Ru4RhPt3 (P4mm)

The starting structure is that of Ru (Fm-3m), with 1/8 of the Ru replaced by Rh and 3/8 of the Ru replaced by Pt in one ordered arrangement.

How was it computed?
r2SCAN: meta-GGA DFT (our DFT code), gave the structure
HSE06: hybrid DFT (our DFT code), at the r2SCAN geometry
PBEsol: plane-wave DFT (our DFT code), relaxed for itself

Computing times, on virtual CPUs of a shared AMD EPYC server
Method | k-points | One run
r2SCAN (our DFT code) | 13×13×2 | 1.7 min on 1 CPU
r2SCAN (VASP) | 13×13×2 | not given
PBEsol (our DFT code) | 13×13×2 | 54 s on 1 CPU
HSE06 (our DFT code) | 12×12×2 | 85 s on 6 CPUs
HISS (our DFT code) | 12×12×2 | 78 s on 6 CPUs
One run is the wall time to compute the 8-atom cell from scratch, at fixed geometry with those k-points, plus any analysis of its bands, orbitals and charges, which differs between methods.

HSE06 tends to make a metal's bands too wide and its moments too large, so a GGA is often nearer to measurement. The density of states is a broadened average over interpolated bands, and can be 20% or more from the value at the Fermi level itself.

Where are the atoms?
The crystal is tetragonal (P4mm). Its primitive cell in JSON:
{"lattice_angstrom": [[2.7019, 0.0, 0.0], [0.0, 2.7019, 0.0], [0.0, 0.0, 15.5626]], "species": ["Ru", "Ru", "Ru", "Ru", "Rh", "Pt", "Pt", "Pt"], "fractional": [[0.0, 0.0, 0.9982], [0.5, 0.5, 0.3854], [0.0, 0.0, 0.4978], [0.0, 0.0, 0.7428], [0.5, 0.5, 0.6263], [0.5, 0.5, 0.1204], [0.0, 0.0, 0.2574], [0.5, 0.5, 0.8717]]}

What does the calculation predict?
Formation energy (eV/atom): r2SCAN gives 0.019, PBEsol gives 0.017
Volume per atom (Å³): r2SCAN gives 14.20, PBEsol gives 13.98
Bulk modulus (GPa): PBEsol gives 312
Density of states at E_F (states/eV per atom): r2SCAN gives 1.07, HSE06 gives 0.84, PBEsol gives 1.10
Shear modulus (GPa): PBEsol gives 164
Debye temperature from elasticity (K): PBEsol gives 438

It has no band gap in r2SCAN, and the states at the Fermi level are mainly Ru d and Pt d. It has none in HSE06 or HISS either.

What is known of its stability?
At 0 K, PBEsol finds no imaginary vibration at the zone centre.